Relaxed structures: TiSi2

In TiSi2, every Si atom was replaced by Al or Cu. Each began in the structure of TiSi2, and the atoms and the lattice relaxed within its symmetry.

TiAl2 (Cmcm), relaxed in r2SCAN (our DFT code):
{"group": "Cmcm", "cell": {"a": 3.95, "b": 12.855, "c": 3.773}, "sites": [["Al", "4c", 0, 0.2508, 0.25], ["Al", "4c", 0, 0.4218, 0.75], ["Ti", "4c", 0, 0.0836, 0.75]]}

TiAl2 (Cmcm), relaxed in HSE06 (our DFT code):
{"group": "Cmcm", "cell": {"a": 3.976, "b": 12.772, "c": 3.775}, "sites": [["Al", "4c", 0, 0.25, 0.25], ["Al", "4c", 0, 0.4227, 0.75], ["Ti", "4c", 0, 0.0821, 0.75]]}

TiCu2 (Cmcm), spin-polarized, relaxed in r2SCAN (our DFT code):
{"group": "Cmcm", "cell": {"a": 3.739, "b": 11.064, "c": 3.845}, "sites": [["Cu", "4c", 0, 0.2465, 0.75], ["Cu", "4c", 0, 0.413, 0.25], ["Ti", "4c", 0, 0.0878, 0.25]]}

TiCu2 (Cmcm), spin-polarized, relaxed in PBEsol (VASP):
{"group": "Cmcm", "cell": {"a": 3.723, "b": 10.945, "c": 3.833}, "sites": [["Cu", "4c", 0, 0.246, 0.75], ["Cu", "4c", 0, 0.4148, 0.25], ["Ti", "4c", 0, 0.0887, 0.25]]}

TiCu2 (Cmcm), spin-polarized, relaxed in HSE06 (our DFT code) (doubtful):
{"group": "Cmcm", "cell": {"a": 3.803, "b": 11.27, "c": 3.814}, "sites": [["Cu", "4c", 0, 0.2472, 0.75], ["Cu", "4c", 0, 0.4129, 0.25], ["Ti", "4c", 0, 0.0857, 0.25]]}

TiAl2 (Cmcm), held on the lattice of TiSi2, relaxed in r2SCAN (our DFT code):
{"group": "Cmcm", "cell": {"a": 3.529, "b": 13.511, "c": 3.565}, "sites": [["Al", "4c", 0, 0.2516, 0.75], ["Al", "4c", 0, 0.4222, 0.25], ["Ti", "4c", 0, 0.0873, 0.25]]}

TiAl2 (Cmcm), held on the lattice of TiSi2, relaxed in HSE06 (our DFT code):
{"group": "Cmcm", "cell": {"a": 3.519, "b": 13.436, "c": 3.555}, "sites": [["Al", "4c", 0, 0.2519, 0.75], ["Al", "4c", 0, 0.4223, 0.25], ["Ti", "4c", 0, 0.087, 0.25]]}
